Relaxed structures: LaNbO4

In LaNbO4, one Nb atom in 4 was replaced by Fe, Sb or Au. All runs used one cell of 24 atoms, in which the atoms and the lattice relaxed.

LaNbO4 (C2/c), relaxed in r2SCAN (our DFT code) (doubtful: the cell's symmetry or starting geometry may have kept it from a lower structure):
{"group": "C2/c", "cell": {"a": 7.588, "b": 11.62, "c": 5.366, "beta": 134.15}, "sites": [["La", "4e", 0, 0.1259, 0.25], ["Nb", "4e", 0, 0.3796, 0.75], ["O", "8f", 0.1567, 0.2906, 0.6639], ["O", "8f", 0.2431, 0.4625, 0.1595]]}

LaNbO4 (C2/c), relaxed in CAM-B3LYP (our DFT code) (doubtful: the cell's symmetry or starting geometry may have kept it from a lower structure):
{"group": "C2/c", "cell": {"a": 7.628, "b": 11.689, "c": 5.392, "beta": 134.53}, "sites": [["La", "4e", 0, 0.1255, 0.25], ["Nb", "4e", 0, 0.3775, 0.75], ["O", "8f", 0.1547, 0.2914, 0.661], ["O", "8f", 0.2438, 0.4605, 0.1536]]}

Fe substituting for Nb in LaNbO4 (C2/c), 1 in 4, spin-polarized, relaxed in PBEsol (our DFT code) (doubtful: the cells may differ in a second way, such as a distortion that only some of them made, so their differences needn't come from the stated change):
24
Lattice="-0.2574 -5.739 -3.8911 -0.2574 5.739 -3.8911 7.2598 0 -0.0016" pbc="T T T"
O 4.388 -0.469 -7.021
Fe 2.272 1.215 -6.81
O 0.156 -0.469 -6.6
O 1.951 -2.284 -5.257
O 5.636 3.367 -5.262
O 2.48 0.489 -5.209
La 4.174 -1.472 -4.868
Nb 0.52 -1.173 -4.885
La 0.628 4.267 -4.861
O 5.913 0.35 -4.608
O 6.426 -2.372 -4.468
O 2.85 3.455 -4.472
O 3.822 -3.497 -3.285
O 0.29 2.359 -3.279
O 0.871 -0.359 -3.175
La 6.159 -4.296 -2.92
Nb 6.159 1.198 -2.92
La 2.529 1.52 -2.919
O 4.187 -0.359 -2.663
O 1.237 -3.497 -2.553
O 4.769 2.359 -2.559
O 6.405 0.35 -1.232
Nb 4.539 -1.173 -0.953
O 2.579 0.489 -0.629

Fe substituting for Nb in LaNbO4 (C2/c), 1 in 4, spin-polarized, relaxed in r2SCAN (our DFT code) (doubtful: the cells may differ in a second way, such as a distortion that only some of them made, so their differences needn't come from the stated change):
24
Lattice="-0.2232 -5.8167 -3.8746 -0.2232 5.8167 -3.8746 7.4094 0 -0.0752" pbc="T T T"
O 4.588 -0.489 -7.098
Fe 2.388 1.308 -6.809
La 6.093 1.435 -6.846
O 0.188 -0.489 -6.519
O 2.041 -2.305 -5.276
O 2.716 0.564 -5.251
O 5.832 3.378 -5.304
La 4.288 -1.47 -4.897
Nb 0.56 -1.285 -4.861
La 0.711 4.346 -4.846
O 6.025 0.358 -4.594
O 6.577 -2.438 -4.515
O 2.958 3.512 -4.467
O 3.925 -3.516 -3.314
O 0.338 2.393 -3.266
O 0.992 -0.403 -3.232
Nb 6.316 1.284 -2.972
La 2.611 1.525 -2.934
O 1.297 -3.516 -2.554
O 4.23 -0.403 -2.637
O 4.885 2.393 -2.602
O 6.606 0.358 -1.35
Nb 4.662 -1.285 -1.007
O 2.506 0.564 -0.618

Fe substituting for Nb in LaNbO4 (C2/c), 1 in 4, spin-polarized, relaxed in HSE06 (our DFT code) (doubtful: the cells may differ in a second way, such as a distortion that only some of them made, so their differences needn't come from the stated change):
24
Lattice="-0.2124 -5.8247 -3.8565 -0.2124 5.8247 -3.8565 7.4101 0 -0.0955" pbc="T T T"
O 4.624 -0.499 -7.096
Fe 2.407 1.321 -6.785
La 6.112 1.429 -6.832
O 0.19 -0.499 -6.473
O 2.053 -2.297 -5.264
O 5.844 3.388 -5.306
O 2.759 0.58 -5.243
La 4.302 -1.463 -4.897
Nb 0.574 -1.302 -4.835
La 0.724 4.362 -4.816
O 6.02 0.368 -4.579
O 6.592 -2.437 -4.503
O 2.973 3.527 -4.449
O 3.929 -3.527 -3.316
O 0.345 2.385 -3.258
O 1.018 -0.417 -3.229
Nb 6.325 1.296 -2.976
La 2.62 1.522 -2.928
O 4.221 -0.417 -2.628
O 4.894 2.385 -2.599
O 1.31 -3.527 -2.541
O 6.629 0.368 -1.373
Nb 4.665 -1.302 -1.021
O 2.48 0.58 -0.614

Fe substituting for Nb in LaNbO4 (C2/c), 1 in 4, spin-polarized, relaxed in CAM-B3LYP (our DFT code) (doubtful: the cells may differ in a second way, such as a distortion that only some of them made, so their differences needn't come from the stated change):
24
Lattice="-0.1949 -5.8568 -3.8517 -0.1949 5.8568 -3.8517 7.4821 0 -0.1329" pbc="T T T"
O 4.721 -0.509 -7.139
La 6.206 1.432 -6.857
Fe 2.465 1.356 -6.79
O 0.208 -0.509 -6.441
O 2.109 -2.317 -5.279
O 2.843 0.598 -5.272
O 5.926 3.398 -5.331
La 4.371 -1.464 -4.914
Nb 0.616 -1.351 -4.834
La 0.753 4.393 -4.815
O 6.07 0.39 -4.579
O 6.68 -2.459 -4.531
O 3.015 3.54 -4.449
O 3.973 -3.54 -3.326
O 1.071 -0.439 -3.255
O 0.37 2.406 -3.261
Nb 6.401 1.344 -3.005
La 2.66 1.523 -2.939
O 1.346 -3.54 -2.551
O 4.248 -0.439 -2.622
O 4.95 2.406 -2.616
O 6.731 0.39 -1.431
Nb 4.703 -1.351 -1.043
O 2.477 0.598 -0.605

Sb substituting for Nb in LaNbO4 (C2/c), 1 in 4, relaxed in PBEsol (our DFT code) (doubtful: the cell's symmetry or starting geometry may have kept it from a lower structure):
24
Lattice="-0.1408 -5.7569 -3.8105 -0.1408 5.7569 -3.8105 7.5804 0 -0.2407" pbc="T T T"
O 4.775 -0.445 -7.184
La 6.386 1.432 -6.879
Sb 2.596 1.426 -6.759
O 0.418 -0.445 -6.333
O 6.086 3.332 -5.275
O 2.923 0.412 -5.185
O 2.305 -2.436 -5.143
La 4.574 -1.444 -4.926
Nb 0.782 -1.42 -4.776
La 0.759 4.313 -4.78
O 6.828 -2.424 -4.672
O 6.174 0.434 -4.622
O 3.029 3.321 -4.563
O 4.296 -3.3 -3.282
O 1.119 -0.426 -3.229
O 0.468 2.429 -3.186
Nb 6.527 1.413 -3.068
La 2.737 1.455 -2.948
O 4.355 -0.426 -2.668
O 5.006 2.429 -2.711
O 1.178 -3.3 -2.614
O 6.881 0.434 -1.515
Nb 4.693 -1.42 -1.12
O 2.551 0.412 -0.711

Sb substituting for Nb in LaNbO4 (C2/c), 1 in 4, relaxed in r2SCAN (our DFT code) (doubtful: the cell's symmetry or starting geometry may have kept it from a lower structure):
24
Lattice="-0.1396 -5.8213 -3.8312 -0.1396 5.8213 -3.8312 7.6337 0 -0.2463" pbc="T T T"
O 4.83 -0.465 -7.237
La 6.435 1.448 -6.92
Sb 2.618 1.447 -6.797
O 0.407 -0.465 -6.357
O 6.124 3.377 -5.319
O 2.31 -2.446 -5.188
O 2.968 0.443 -5.235
La 4.604 -1.459 -4.954
Nb 0.784 -1.441 -4.806
La 0.772 4.362 -4.809
O 6.886 -2.444 -4.69
O 6.208 0.451 -4.635
O 3.066 3.375 -4.574
O 4.31 -3.357 -3.321
O 1.145 -0.448 -3.264
O 0.465 2.445 -3.214
Nb 6.575 1.436 -3.089
La 2.758 1.469 -2.966
O 4.371 -0.448 -2.668
O 5.051 2.445 -2.718
O 1.206 -3.357 -2.61
O 6.941 0.451 -1.543
Nb 4.732 -1.441 -1.125
O 2.548 0.443 -0.696

Sb substituting for Nb in LaNbO4 (C2/c), 1 in 4, relaxed in HSE06 (our DFT code) (doubtful: the cell's symmetry or starting geometry may have kept it from a lower structure):
24
Lattice="-0.137 -5.8236 -3.8203 -0.137 5.8236 -3.8203 7.6209 0 -0.2504" pbc="T T T"
O 4.835 -0.473 -7.228
La 6.429 1.448 -6.905
Sb 2.618 1.451 -6.779
O 0.401 -0.473 -6.331
O 6.112 3.389 -5.317
O 2.304 -2.44 -5.182
O 2.983 0.454 -5.227
La 4.599 -1.458 -4.942
Nb 0.786 -1.446 -4.794
La 0.774 4.365 -4.796
O 6.882 -2.435 -4.672
O 6.187 0.464 -4.617
O 3.069 3.383 -4.556
O 4.302 -3.369 -3.328
O 1.159 -0.461 -3.264
O 0.461 2.438 -3.215
Nb 6.566 1.441 -3.084
La 2.755 1.468 -2.959
O 4.352 -0.461 -2.654
O 5.049 2.438 -2.703
O 1.208 -3.369 -2.591
O 6.944 0.464 -1.552
Nb 4.724 -1.446 -1.124
O 2.528 0.454 -0.691

Sb substituting for Nb in LaNbO4 (C2/c), 1 in 4, relaxed in CAM-B3LYP (our DFT code) (doubtful: the cell's symmetry or starting geometry may have kept it from a lower structure):
24
Lattice="-0.1356 -5.8522 -3.8332 -0.1356 5.8522 -3.8332 7.6533 0 -0.2551" pbc="T T T"
O 4.867 -0.482 -7.262
La 6.459 1.455 -6.931
Sb 2.633 1.461 -6.804
O 0.399 -0.482 -6.346
O 3.005 0.466 -5.257
O 6.136 3.407 -5.342
O 2.31 -2.445 -5.208
La 4.619 -1.465 -4.96
Nb 0.79 -1.456 -4.812
La 0.782 4.387 -4.814
O 6.918 -2.445 -4.688
O 6.212 0.471 -4.628
O 3.091 3.407 -4.567
O 4.312 -3.392 -3.345
O 1.171 -0.47 -3.285
O 0.46 2.446 -3.229
Nb 6.595 1.452 -3.098
La 2.768 1.474 -2.971
O 4.366 -0.47 -2.657
O 5.077 2.446 -2.712
O 1.225 -3.392 -2.597
O 6.978 0.471 -1.568
Nb 4.747 -1.456 -1.129
O 2.531 0.466 -0.684

Au substituting for Nb in LaNbO4 (C2/c), 1 in 4, relaxed in PBEsol (our DFT code) (doubtful):
24
Lattice="-0.3373 -5.6291 -4.0616 -0.3373 5.6291 -4.0616 7.1296 0 0.1499" pbc="T T T"
O 3.749 -0.388 -7.212
Au 2.083 0.866 -7.052
O 0.418 -0.388 -6.891
O 1.812 -2.264 -5.375
O 5.383 3.332 -5.35
O 2.209 0.456 -5.087
La 0.506 4.089 -5.137
Nb 0.469 -1.051 -4.992
La 3.998 -1.54 -4.905
O 5.839 0.354 -4.734
O 2.692 3.366 -4.667
O 6.25 -2.297 -4.542
O 0.183 2.338 -3.39
O 3.789 -3.374 -3.327
O 0.659 -0.359 -3.201
La 2.421 1.567 -2.99
La 5.985 -4.158 -2.915
Nb 5.985 1.089 -2.915
O 4.182 -0.359 -2.779
O 1.052 -3.374 -2.653
O 4.658 2.338 -2.59
O 6.132 0.354 -1.096
Nb 4.372 -1.051 -0.987
O 2.633 0.456 -0.893

Au substituting for Nb in LaNbO4 (C2/c), 1 in 4, relaxed in r2SCAN (our DFT code) (doubtful: the cells may differ in a second way, such as a distortion that only some of them made, so their differences needn't come from the stated change):
24
Lattice="-0.3425 -5.6797 -4.0771 -0.3425 5.6797 -4.0771 7.1893 0 0.1548" pbc="T T T"
O 3.777 -0.391 -7.249
Au 2.097 0.872 -7.077
O 0.417 -0.391 -6.905
O 1.819 -2.271 -5.392
O 5.42 3.375 -5.36
La 0.51 4.132 -5.155
O 2.248 0.464 -5.113
Nb 0.471 -1.07 -5.013
La 4.026 -1.548 -4.922
O 5.88 0.367 -4.734
O 2.716 3.409 -4.685
O 6.305 -2.305 -4.562
O 0.179 2.348 -3.398
O 3.812 -3.419 -3.332
O 0.67 -0.377 -3.227
La 2.439 1.576 -3
La 6.034 -4.196 -2.922
Nb 6.034 1.111 -2.922
O 4.208 -0.377 -2.773
O 1.066 -3.419 -2.668
O 4.699 2.348 -2.602
O 6.187 0.367 -1.11
Nb 4.407 -1.07 -0.986
O 2.63 0.464 -0.887

Au substituting for Nb in LaNbO4 (C2/c), 1 in 4, relaxed in MS1 (VASP) (doubtful):
24
Lattice="-0.3326 -5.7161 -4.0608 -0.3326 5.7161 -4.0608 7.2115 0 0.1349" pbc="T T T"
O 3.812 -0.384 -7.247
Au 2.122 0.879 -7.056
O 0.433 -0.384 -6.865
O 1.845 -2.277 -5.371
O 5.456 3.406 -5.348
O 2.32 0.467 -5.092
Nb 0.489 -1.098 -4.992
La 4.046 -1.548 -4.907
O 5.889 0.376 -4.719
O 2.732 3.439 -4.68
O 6.332 -2.31 -4.568
O 0.196 2.355 -3.38
O 3.843 -3.446 -3.338
O 0.71 -0.396 -3.227
La 2.455 1.576 -2.995
La 6.061 -4.224 -2.928
Nb 6.061 1.141 -2.928
O 4.2 -0.396 -2.763
O 1.067 -3.446 -2.652
O 4.713 2.355 -2.61
La 0.863 -1.548 -1.083
O 6.232 0.376 -1.136
Nb 4.421 -1.098 -0.998
O 2.589 0.467 -0.898

Au substituting for Nb in LaNbO4 (C2/c), 1 in 4, relaxed in HSE06 (our DFT code) (doubtful: the cells may differ in a second way, such as a distortion that only some of them made, so their differences needn't come from the stated change):
24
Lattice="-0.3425 -5.6771 -4.0613 -0.3425 5.6771 -4.0613 7.1612 0 0.1565" pbc="T T T"
O 3.753 -0.387 -7.22
Au 2.086 0.864 -7.049
O 0.419 -0.387 -6.877
O 1.809 -2.253 -5.373
O 5.39 3.387 -5.338
O 2.244 0.47 -5.101
La 0.504 4.127 -5.137
Nb 0.47 -1.062 -4.996
La 4.01 -1.55 -4.899
O 5.856 0.365 -4.715
O 2.706 3.424 -4.662
O 6.286 -2.29 -4.541
O 0.174 2.33 -3.388
O 3.789 -3.435 -3.313
O 0.666 -0.377 -3.215
La 2.429 1.573 -2.987
La 6.009 -4.192 -2.909
Nb 6.009 1.103 -2.909
O 4.191 -0.377 -2.759
O 1.068 -3.435 -2.661
O 4.683 2.33 -2.586
O 6.163 0.365 -1.103
Nb 4.387 -1.062 -0.979
O 2.613 0.47 -0.874

Au substituting for Nb in LaNbO4 (C2/c), 1 in 4, relaxed in CAM-B3LYP (our DFT code) (doubtful: the cells may differ in a second way, such as a distortion that only some of them made, so their differences needn't come from the stated change):
24
Lattice="-0.3438 -5.7011 -4.0679 -0.3438 5.7011 -4.0679 7.1991 0 0.156" pbc="T T T"
O 3.771 -0.387 -7.234
Au 2.098 0.868 -7.06
O 0.425 -0.387 -6.887
O 1.814 -2.257 -5.382
O 5.417 3.408 -5.343
O 2.261 0.474 -5.115
La 0.508 4.147 -5.14
Nb 0.471 -1.071 -5.006
La 4.032 -1.554 -4.913
O 5.888 0.37 -4.721
O 2.726 3.444 -4.671
O 6.322 -2.294 -4.554
O 0.172 2.333 -3.391
O 3.801 -3.457 -3.316
O 0.666 -0.384 -3.225
La 2.442 1.578 -2.992
La 6.041 -4.209 -2.914
Nb 6.041 1.111 -2.914
O 4.217 -0.384 -2.76
O 1.083 -3.457 -2.669
O 4.712 2.333 -2.593
O 6.194 0.37 -1.108
Nb 4.412 -1.071 -0.979
O 2.622 0.474 -0.869
